Relaxed structures: W2CrMoO12

Hydrostatic pressure was applied to W2CrMoO12. The atoms and the lattice relaxed at each pressure.

W2CrMoO12 (Imm2), unstable to distortion according to a learned potential, relaxed in PBEsol (VASP):
{"group": "Imm2", "cell": {"a": 7.359, "b": 7.385, "c": 8.03}, "sites": [["Cr", "2b", 0, 0.5, 0.537], ["Mo", "2a", 0, 0, 0.4614], ["O", "2a", 0, 0, 0.2454], ["O", "2a", 0, 0, 0.7465], ["O", "2b", 0, 0.5, 0.2633], ["O", "2b", 0, 0.5, 0.7352], ["O", "4c", 0.2394, 0.5, 0.5012], ["O", "4c", 0.2464, 0.5, 0.9991], ["O", "4d", 0, 0.2489, 0.0009], ["O", "4d", 0, 0.2513, 0.4978], ["W", "2a", 0, 0, 0.9643], ["W", "2b", 0, 0.5, 0.0489]]}

W2CrMoO12 (Imm2), at 4 GPa, relaxed in PBEsol (VASP):
{"group": "Imm2", "cell": {"a": 7.33, "b": 7.354, "c": 7.834}, "sites": [["Cr", "2b", 0, 0.5, 0.538], ["Mo", "2a", 0, 0, 0.4633], ["O", "2a", 0, 0, 0.2412], ["O", "2a", 0, 0, 0.7415], ["O", "2b", 0, 0.5, 0.2666], ["O", "2b", 0, 0.5, 0.7419], ["O", "4c", 0.2398, 0.5, 0.5022], ["O", "4c", 0.2471, 0.5, 0.9981], ["O", "4d", 0, 0.2496, 0.9987], ["O", "4d", 0, 0.2523, 0.4987], ["W", "2a", 0, 0, 0.9654], ["W", "2b", 0, 0.5, 0.0467]]}

W2CrMoO12 (Imm2), at 8 GPa, relaxed in PBEsol (VASP):
{"group": "Imm2", "cell": {"a": 7.295, "b": 7.315, "c": 7.728}, "sites": [["Cr", "2b", 0, 0.5, 0.5388], ["Mo", "2a", 0, 0, 0.4638], ["O", "2a", 0, 0, 0.2386], ["O", "2a", 0, 0, 0.7383], ["O", "2b", 0, 0.5, 0.2693], ["O", "2b", 0, 0.5, 0.7457], ["O", "4c", 0.2403, 0.5, 0.5027], ["O", "4c", 0.2476, 0.5, 0.9975], ["O", "4d", 0, 0.2502, 0.9973], ["O", "4d", 0, 0.2532, 0.4992], ["W", "2a", 0, 0, 0.9653], ["W", "2b", 0, 0.5, 0.0464]]}

W2CrMoO12 (Imm2), at 16 GPa, relaxed in PBEsol (VASP):
{"group": "Imm2", "cell": {"a": 7.221, "b": 7.238, "c": 7.597}, "sites": [["Cr", "2b", 0, 0.5, 0.541], ["Mo", "2a", 0, 0, 0.4629], ["O", "2a", 0, 0, 0.2345], ["O", "2a", 0, 0, 0.7337], ["O", "2b", 0, 0.5, 0.2742], ["O", "2b", 0, 0.5, 0.7512], ["O", "4c", 0.2407, 0.5, 0.5037], ["O", "4c", 0.2479, 0.5, 0.9967], ["O", "4d", 0, 0.2511, 0.9951], ["O", "4d", 0, 0.2542, 0.4999], ["W", "2a", 0, 0, 0.964], ["W", "2b", 0, 0.5, 0.0479]]}
